Relaxed structures: Ni2GeSi

A uniaxial stress strained Ni2GeSi along [100]. Positive strain is tensile. Indices refer to the conventional cell of the ordered crystal (Pmc21). The atoms and the rest of the lattice relaxed, so that the only stress is the imposed one.

Ni2GeSi (Pmc21), -0.8% uniaxial strain along [100], relaxed in r2SCAN (VASP):
{"group": "Pmc2_1", "cell": {"a": 3.351, "b": 5.725, "c": 5.244}, "sites": [["Ge", "2a", 0, 0.3316, 0.1833], ["Ni", "2a", 0, 0.057, 0.5078], ["Ni", "2b", 0.5, 0.4369, 0.4965], ["Si", "2b", 0.5, 0.1663, 0.8124]]}

Ni2GeSi (Pmc21), -0.8% uniaxial strain along [100], relaxed in PBEsol (VASP):
{"group": "Pmc2_1", "cell": {"a": 3.36, "b": 5.663, "c": 5.24}, "sites": [["Ge", "2a", 0, 0.3345, 0.1825], ["Ni", "2a", 0, 0.0593, 0.5095], ["Ni", "2b", 0.5, 0.4346, 0.4948], ["Si", "2b", 0.5, 0.1631, 0.8131]]}

Ni2GeSi (Pmc21), +0.8% uniaxial strain along [100], relaxed in r2SCAN (VASP):
{"group": "Pmc2_1", "cell": {"a": 3.405, "b": 5.683, "c": 5.215}, "sites": [["Ge", "2a", 0, 0.3345, 0.183], ["Ni", "2a", 0, 0.057, 0.5082], ["Ni", "2b", 0.5, 0.4368, 0.496], ["Si", "2b", 0.5, 0.1634, 0.8128]]}

Ni2GeSi (Pmc21), +0.8% uniaxial strain along [100], relaxed in PBEsol (VASP):
{"group": "Pmc2_1", "cell": {"a": 3.414, "b": 5.618, "c": 5.207}, "sites": [["Ge", "2a", 0, 0.3379, 0.182], ["Ni", "2a", 0, 0.0595, 0.5102], ["Ni", "2b", 0.5, 0.4342, 0.494], ["Si", "2b", 0.5, 0.1599, 0.8138]]}

Ni2GeSi (Pmc21), +1.6% uniaxial strain along [100], relaxed in r2SCAN (VASP):
{"group": "Pmc2_1", "cell": {"a": 3.432, "b": 5.661, "c": 5.201}, "sites": [["Ge", "2a", 0, 0.336, 0.1829], ["Ni", "2a", 0, 0.057, 0.5084], ["Ni", "2b", 0.5, 0.4367, 0.4957], ["Si", "2b", 0.5, 0.1619, 0.813]]}

Ni2GeSi (Pmc21), +1.6% uniaxial strain along [100], relaxed in PBEsol (VASP):
{"group": "Pmc2_1", "cell": {"a": 3.441, "b": 5.592, "c": 5.194}, "sites": [["Ge", "2a", 0, 0.3397, 0.1818], ["Ni", "2a", 0, 0.0596, 0.5105], ["Ni", "2b", 0.5, 0.4339, 0.4938], ["Si", "2b", 0.5, 0.1581, 0.814]]}

Ni2GeSi (Pmc21), +1.6% uniaxial strain along [100], other dimensions held, relaxed in r2SCAN (VASP):
{"group": "Pmc2_1", "cell": {"a": 3.432, "b": 5.705, "c": 5.229}, "sites": [["Ge", "2a", 0, 0.3349, 0.1838], ["Ni", "2a", 0, 0.0562, 0.5077], ["Ni", "2b", 0.5, 0.4376, 0.4965], ["Si", "2b", 0.5, 0.163, 0.812]]}

Ni2GeSi (Pmc21), +1.6% uniaxial strain along [100], other dimensions held, relaxed in PBEsol (VASP):
{"group": "Pmc2_1", "cell": {"a": 3.441, "b": 5.641, "c": 5.224}, "sites": [["Ge", "2a", 0, 0.3383, 0.1828], ["Ni", "2a", 0, 0.0587, 0.5097], ["Ni", "2b", 0.5, 0.4349, 0.4946], ["Si", "2b", 0.5, 0.1595, 0.8129]]}
